Relaxed structures: Sc6Sn2O

In Sc6Sn2O, every O atom was replaced by C or N. Each began in the structure of Sc6Sn2O, and the atoms and the lattice relaxed within its symmetry.

Sc6Sn2O (Fm-3m), relaxed in LDA (Quantum ESPRESSO):
{"group": "Fm-3m", "cell": {"a": 8.749}, "sites": [["O", "4a", 0, 0, 0], ["Sc", "24e", 0, 0, 0.2483], ["Sn", "8c", 0.25, 0.25, 0.25]]}

Sc6Sn2O (Fm-3m), relaxed in revTPSS (VASP):
{"group": "Fm-3m", "cell": {"a": 8.911}, "sites": [["O", "4a", 0, 0, 0], ["Sc", "24e", 0, 0, 0.2491], ["Sn", "8c", 0.25, 0.25, 0.25]]}

Sc6Sn2C (Fm-3m), relaxed in PBEsol (VASP):
{"group": "Fm-3m", "cell": {"a": 8.958}, "sites": [["C", "4a", 0, 0, 0], ["Sc", "24e", 0, 0, 0.246], ["Sn", "8c", 0.25, 0.25, 0.25]]}

Sc6Sn2C (Fm-3m), relaxed in LDA (Quantum ESPRESSO):
{"group": "Fm-3m", "cell": {"a": 8.848}, "sites": [["C", "4a", 0, 0, 0], ["Sc", "24e", 0, 0, 0.2465], ["Sn", "8c", 0.25, 0.25, 0.25]]}

Sc6Sn2N (Fm-3m), relaxed in LDA (Quantum ESPRESSO):
{"group": "Fm-3m", "cell": {"a": 8.778}, "sites": [["N", "4a", 0, 0, 0], ["Sc", "24e", 0, 0, 0.2455], ["Sn", "8c", 0.25, 0.25, 0.25]]}

Sc6Sn2C (Fm-3m), held on the lattice of Sc6Sn2O, relaxed in r2SCAN (VASP):
{"group": "Fm-3m", "cell": {"a": 8.963}, "sites": [["C", "4a", 0, 0, 0], ["Sc", "24e", 0, 0, 0.2467], ["Sn", "8c", 0.25, 0.25, 0.25]]}

Sc6Sn2C (Fm-3m), held on the lattice of Sc6Sn2O, relaxed in PBEsol (VASP):
{"group": "Fm-3m", "cell": {"a": 8.861}, "sites": [["C", "4a", 0, 0, 0], ["Sc", "24e", 0, 0, 0.247], ["Sn", "8c", 0.25, 0.25, 0.25]]}

Sc6Sn2C (Fm-3m), held on the lattice of Sc6Sn2O, relaxed in LDA (Quantum ESPRESSO):
{"group": "Fm-3m", "cell": {"a": 8.749}, "sites": [["C", "4a", 0, 0, 0], ["Sc", "24e", 0, 0, 0.2476], ["Sn", "8c", 0.25, 0.25, 0.25]]}
